Relaxed structures: Ba3CaMg

One point defect at a time was put into Ba3CaMg: Mg vacancy; Ba-on-Ca antisite; Ca-on-Ba antisite (4-fold site). The perfect cell has 30 atoms. Its lattice was held, and the atoms relaxed.

A neutral Mg vacancy in Ba3CaMg (Cmcm), 30-atom cell, relaxed in r2SCAN:
29
Lattice="-6.4435 0 6.4133 6.4435 0 12.8265 -3.2217 12.5091 -6.4133" pbc="T T T"
Ba -3.131 6.429 -1.358
Ba -3.113 10.685 -1.429
Ba -6.457 10.742 1.536
Ba 0 1.055 1.603
Mg -2.87 3.884 1.555
Ba 0 6.71 1.603
Ba 0 10.935 1.603
Ba -6.368 6.167 1.807
Ca -3.269 8.675 2.153
Ca -0.021 3.862 4.107
Ba -3.222 1.551 4.81
Ba -3.222 5.91 4.81
Mg -6.141 8.63 4.775
Mg -0.302 8.63 4.845
Ba -3.222 11.386 4.81
Ca -6.422 3.862 5.512
Ca -3.174 8.675 7.467
Ba -0.075 6.167 7.813
Ba -0.247 1.769 7.855
Ca 3.222 8.565 8.017
Mg -3.573 3.884 8.065
Ba 0.013 10.742 8.084
Ba -3.312 6.429 10.978
Ba -3.331 10.685 11.049
Ba 3.249 1.74 11.146
Ca 0 4.071 11.223
Mg 0 8.313 11.223
Ba -3.249 1.74 11.301
Ba 0.247 1.769 14.592

A neutral Mg vacancy in Ba3CaMg (Cmcm), 30-atom cell, relaxed in PBEsol:
29
Lattice="-6.2544 0 6.2316 6.2544 0 12.4633 -3.1272 12.0915 -6.2316" pbc="T T T"
Ba -3.083 6.069 -1.502
Ba -3.122 10.524 -1.546
Ba -6.266 10.501 1.55
Ba 0 1.379 1.558
Mg -3.039 3.812 1.587
Ba -6.215 6.042 1.612
Ba 0 6.192 1.558
Ca -3.148 8.366 1.597
Ba 0 10.526 1.558
Ca -0.125 3.769 4.479
Ba -3.127 1.47 4.674
Ba -3.127 6.098 4.674
Mg -6.228 8.278 4.662
Mg -0.026 8.278 4.686
Ba -3.127 10.637 4.674
Ca -6.13 3.769 4.869
Ba -0.081 1.521 7.746
Ba -0.04 6.042 7.735
Ca -3.106 8.366 7.75
Mg -3.215 3.812 7.76
Ca 3.127 8.343 7.79
Ba 0.012 10.501 7.798
Ba -3.171 6.069 10.849
Ba -3.159 1.567 10.888
Ba 3.159 1.567 10.922
Ca 0 3.805 10.905
Mg 0 8.18 10.905
Ba -3.133 10.524 10.894
Ba 0.081 1.521 14.065

A neutral Ba-on-Ca antisite in Ba3CaMg (Cmcm), 30-atom cell, relaxed in r2SCAN:
30
Lattice="-6.4435 0 6.4133 6.4435 0 12.8265 -3.2217 12.5091 -6.4133" pbc="T T T"
Ba -3.207 10.924 -1.563
Ba -3.186 6.188 -1.492
Ba 0 1.568 1.603
Mg -3.173 3.968 1.631
Ba 0 6.306 1.603
Ca -3.231 8.605 1.597
Ba -6.408 10.866 1.599
Ba 0 10.856 1.603
Ba -6.327 6.192 1.651
Ba -3.222 1.651 4.81
Ca -0.023 3.903 4.751
Ba -3.222 6.259 4.81
Mg -6.483 8.52 4.769
Ba -3.222 10.892 4.81
Ca -6.42 3.903 4.869
Mg 0.04 8.52 4.851
Ba -0.007 1.677 8.029
Mg -3.27 3.968 7.989
Mg 3.222 4.087 8.017
Ba -0.117 6.192 7.969
Ba 3.222 8.453 8.017
Ca -3.212 8.605 8.023
Ba -0.035 10.866 8.021
Ba -3.258 6.188 11.112
Ba -3.201 1.707 11.219
Ba 3.201 1.707 11.228
Ca 0 4.011 11.223
Mg 0 8.458 11.223
Ba -3.236 10.924 11.183
Ba 0.007 1.677 14.417

A neutral Ba-on-Ca antisite in Ba3CaMg (Cmcm), 30-atom cell, relaxed in PBEsol:
30
Lattice="-6.2544 0 6.2316 6.2544 0 12.4633 -3.1272 12.0915 -6.2316" pbc="T T T"
Ba -3.112 5.991 -1.482
Ba -3.12 10.608 -1.523
Ba 0 1.49 1.558
Mg -3.1 3.81 1.581
Ba -6.178 6.006 1.575
Ba 0 6.086 1.558
Ca -3.138 8.339 1.55
Ba 0 10.537 1.558
Ba -6.223 10.564 1.553
Ca -0.016 3.753 4.647
Mg -6.293 8.261 4.635
Ba -3.127 1.54 4.674
Ca -6.238 3.753 4.7
Ba -3.127 6.045 4.674
Mg 0.039 8.261 4.713
Ba -3.127 10.571 4.674
Ba -0.002 1.545 7.8
Mg -3.155 3.81 7.767
Mg 3.127 3.905 7.79
Ba -0.076 6.006 7.772
Ca -3.116 8.339 7.797
Ba 3.127 8.262 7.79
Ba -0.031 10.564 7.795
Ba -3.143 5.991 10.829
Ba -3.115 1.576 10.908
Ba 3.115 1.576 10.903
Ca 0 3.803 10.905
Mg 0 8.224 10.905
Ba -3.135 10.608 10.87
Ba 0.002 1.545 14.011

A neutral Ca-on-Ba antisite (4-fold site) in Ba3CaMg (Cmcm), 30-atom cell, relaxed in r2SCAN:
30
Lattice="-6.4435 0 6.4133 6.4435 0 12.8265 -3.2217 12.5091 -6.4133" pbc="T T T"
Ba -3.264 10.88 -1.619
Ba -0.065 1.594 1.554
Mg -3.222 4.136 1.603
Ca -3.222 8.517 1.603
Ba -6.538 10.731 1.564
Ba 0.095 10.731 1.643
Ba 0.162 6.411 1.68
Ca -0.026 3.856 4.719
Ba -3.25 1.632 4.77
Ca -6.443 4.034 4.81
Mg -6.443 8.502 4.81
Ba -3.18 10.88 4.825
Ba -3.194 6.275 4.852
Mg 0.006 8.59 5.09
Ba 0 1.585 8.017
Mg -3.253 3.937 8.015
Mg 3.253 3.937 8.018
Ba 0 5.967 8.017
Ca 2.78 8.652 7.971
Ca 0 11.032 8.017
Ca -2.78 8.652 8.062
Mg -0.006 8.59 10.943
Ba -3.222 1.628 11.223
Ba -3.222 6.193 11.223
Ba 3.194 6.275 11.181
Ba -3.222 10.927 11.223
Ba 3.25 1.632 11.263
Ca 0.026 3.856 11.314
Ba -0.162 6.411 14.353
Ba 0.065 1.594 14.479

A neutral Ca-on-Ba antisite (4-fold site) in Ba3CaMg (Cmcm), 30-atom cell, relaxed in PBEsol:
30
Lattice="-6.2544 0 6.2316 6.2544 0 12.4633 -3.1272 12.0915 -6.2316" pbc="T T T"
Ba -3.165 10.567 -1.577
Ba -0.058 1.487 1.523
Ba -6.325 10.473 1.51
Mg -3.127 3.956 1.558
Ba 0.101 6.176 1.607
Ca -3.127 8.308 1.558
Ba 0.07 10.473 1.605
Ba -3.15 1.526 4.631
Ca -0.008 3.719 4.611
Ca -6.254 3.841 4.674
Ba -3.106 6.062 4.698
Mg -6.254 8.277 4.674
Ba -3.089 10.567 4.692
Mg 0.01 8.307 4.874
Ba 0 1.484 7.79
Mg -3.158 3.789 7.791
Mg 3.158 3.789 7.788
Ba 0 5.85 7.79
Ca -2.842 8.367 7.816
Ca 2.842 8.367 7.763
Ca 0 10.619 7.79
Mg -0.01 8.307 10.705
Ba -3.127 1.504 10.905
Ba 3.15 1.526 10.948
Ba -3.127 6.002 10.905
Ba 3.106 6.062 10.881
Ba -3.127 10.588 10.905
Ca 0.008 3.719 10.968
Ba -0.101 6.176 13.972
Ba 0.058 1.487 14.056
